Relaxed structures from a DFT study of N on Te's site in GeTe (R3m)

They can include metastable forms and reference structures, such as a clean host or a free molecule. Learned potentials proposed many of the starting structures, and made any amorphous part.

A periodic cell (Ge25NTe24, charge +1), relaxed in DD-RSH-CAM:
50
Lattice="0 0 -10.8076 10.4285 6.0209 -3.6025 0 -12.0418 -3.6025" pbc="T T T"
Ge 8.143 -4.733 -14.567
Ge 6.243 -8.384 -14.417
Ge 10.372 -1.245 -14.398
Te 0.048 -9.62 -12.964
Te 10.423 1.171 -12.97
Te 8.361 4.822 -12.978
Te 4.223 -9.58 -12.934
Te 2.068 -6.017 -12.881
Te 6.244 -5.941 -12.93
Te 8.292 -2.395 -12.903
Te 4.121 -2.347 -12.94
Te 6.259 1.224 -12.851
Ge 4.414 0.183 -11.024
Ge 2.036 -3.87 -10.938
Ge 8.241 -7.251 -10.785
Ge 4.058 -7.231 -10.787
Ge 6.224 -3.622 -10.809
Ge 10.367 -3.524 -10.765
Ge 8.3 0.02 -10.795
Te 6.251 -8.405 -9.298
Te 4.167 -4.805 -9.27
Te 8.294 -4.776 -9.258
Te 6.277 -1.17 -9.322
Te 2.071 -8.424 -9.238
Te 8.298 2.418 -9.175
Te 2.012 -1.155 -9.138
N 0.932 -0.565 -7.415
Ge 2.083 -6.096 -7.283
Ge 6.258 -6.063 -7.257
Ge 10.356 -5.978 -7.294
Ge 0.068 -2.252 -7.287
Ge 2.007 1.04 -7.341
Ge 6.329 1.233 -7.295
Ge 4.097 -9.632 -7.201
Ge 4.073 -2.401 -7.203
Ge 8.358 -2.405 -7.218
Ge 10.318 1.239 -7.182
Te 2.082 -10.816 -5.672
Te 0.007 -7.222 -5.703
Te 4.194 -7.198 -5.681
Te 2.107 -3.644 -5.705
Te 4.175 0.016 -5.678
Te 8.325 -0.006 -5.657
Te 10.411 3.628 -5.657
Te 6.322 -3.627 -5.62
Ge 8.472 2.506 -3.79
Ge 2.089 -8.514 -3.719
Ge 2.203 -1.214 -3.712
Ge 6.181 -1.176 -3.657
Ge 4.075 -4.801 -3.637
